Cu4Zn2TiGeS8 (Pm)

This crystal was built from Cu2ZnSnS4 (Pmn21) by replacing Sn by Ti, then replacing 50% of the Ti by Ge in an ordered pattern.

How was it computed?
We optimised the atoms and lattice with plane-wave HSE06 in VASP, keeping the symmetry. For comparison we relaxed it with r2SCAN (VASP) and the machine-learned potential PET-OMAD-S.

Computing times, on virtual CPUs of a shared Intel Xeon server
Method | k-points | One run
HSE06 (VASP) | 2×2×2 | 5.9 min on 16 CPUs
r2SCAN (VASP) | 3×4×4 | 4.8 min on 8 CPUs
TASK (VASP) | 3×4×4 | 28 min on 4 CPUs
M05-2X (VASP) | 2×2×2 | 6.4 min on 12 CPUs
PET-OMAD-S | n/a | under 1 s on 1 CPU
One run is the wall time to compute the 16-atom cell from scratch, at fixed geometry with those k-points, plus any analysis of its bands, orbitals and charges, which differs between methods. Semilocal runs correct the energies, forces and stresses of HSE06 (VASP) for a coarse k-mesh, and a single run's time leaves them out.

The formation energy's elemental references include the S8 molecule. Optical values are for the mean permittivity over polarisations, from direct transitions, broadened by 0.1 eV or more, and lack excitons, local fields and phonons. They have a k-mesh of their own (6×6×6), which can leave them a few per cent off. For HSE06 they come from its own bands, often on a coarser mesh. The onset of absorption is not the band gap. In tests on known crystals, it was typically 23% too low in PBEsol and 8% too low in r2SCAN, but 9% too high with the hybrid HSE06. The HSE06 k-mesh is coarse, which can put its gap about 0.1 eV off.

Where are the atoms?
Monoclinic, Pm (No. 6), with a = 6.221 Å, b = 7.509 Å, c = 6.529 Å, β = 90.2°
S 1a (0.126, 0, 0.347), 1b (0.624, 1/2, 0.657), 1a (0.646, 0, 0.675), 1b (0.138, 1/2, 0.325), 2c (0.625, 0.253, 0.164), 2c (0.127, 0.241, 0.835)
Cu 2c (0.996, 0.246, 0.171), 2c (0.499, 0.249, 0.828)
Zn 1a (0.507, 0, 0.343), 1b (0.002, 1/2, 0.660)
Ge 1a (0.006, 0, 0.668)
Ti 1b (0.503, 1/2, 0.329)

What does the calculation predict?
Method | Band gap (eV) | Formation energy (eV/atom) | Volume per atom (Å³) | Onset of strong absorption (10 per μm), in eV
HSE06 | 2.02 | −0.724 | 19.06 | 2.61
r2SCAN | 1.05 | −0.739 | 18.72 | 1.64
PET-OMAD-S | n/a | −0.627 | 18.25 | n/a

In HSE06 the gap is indirect; the valence edge is mainly Cu d and S p; the conduction edge is mainly Ti d. M05-2X typically makes a semiconductor's gap 2.1 eV too wide. The hybrid M05-2X in the program VASP disagrees on the band gap, giving 5.06 eV. mBJ in the program VASP has no result, as it failed a test of convergence.

What is known of its stability?
At 0 K, PET-OMAD-S finds no imaginary vibration in a supercell of 64 atoms.